NaLiS3 (Cmc21)

NaLiS3 was derived from Na2Se3 (Cmc21; itself made from Cs2Te3 by substitution) by replacing Se by S, then replacing 50% of the Na by Li in an ordered pattern.

How was it computed?
Structure relaxed by PBEsol in the program GPAW. Also run on that structure: the hybrid PBE0 (VASP). Relaxed separately: the machine-learned potential MACE-MPA-0.

Computing times, on virtual CPUs of a shared server
Method | k-points | One run
PBEsol (GPAW) | 4×4×4 | 69 s on 2 CPUs
rSCAN (VASP) | 4×4×4 | not given
PBE0 (VASP) | 3×3×2 | not given
MACE-MPA-0 | n/a | under 1 s on 1 CPU
One run is the wall time to compute the 10-atom cell from scratch, at fixed geometry with those k-points, plus any analysis of its bands, orbitals and charges, which differs between methods.

An atom moved by 0.8 Å as the cell relaxed, so its bonds may not be those that it was built with. The cell's proportions changed by 29% as it relaxed. The formation energy's elemental references include the S8 molecule. In PBEsol, the valence edge lies off the points of symmetry and was only roughly located, which at times puts the hole mass 10% or more off.

Where are the atoms?
The crystal is orthorhombic (Cmc21). Its primitive cell in fractional coordinates:
a, b, c = 5.142, 5.142, 7.493 Å; α, β, γ = 90°, 90°, 98.97°
Li 0.9298 0.0702 0.0203
Li 0.0702 0.9298 0.5203
Na 0.4148 0.5852 0.838
Na 0.5852 0.4148 0.338
S 0.2163 0.7837 0.212
S 0.7837 0.2163 0.712
S 0.4309 0.067 0.0454
S 0.5691 0.933 0.5454
S 0.933 0.5691 0.0454
S 0.067 0.4309 0.5454

What does the calculation predict?
Property | Method and value
Band gap (eV) | PBEsol gives 0.90, PBE0 gives 2.80
Formation energy (eV/atom) | PBEsol gives −0.730, MACE-MPA-0 gives −0.690
Volume per atom (Å³) | PBEsol gives 19.57, MACE-MPA-0 gives 21.78
Bulk modulus (GPa) | MACE-MPA-0 gives 20
Harmonic-mean hole mass (m_e) | PBEsol gives 1.31

In PBEsol the gap is indirect; the valence edge is mainly S p; the conduction edge is mainly S p and S s.

What is known of its stability?
At 0 K, MACE-MPA-0 finds a vibration that is very soft or unstable.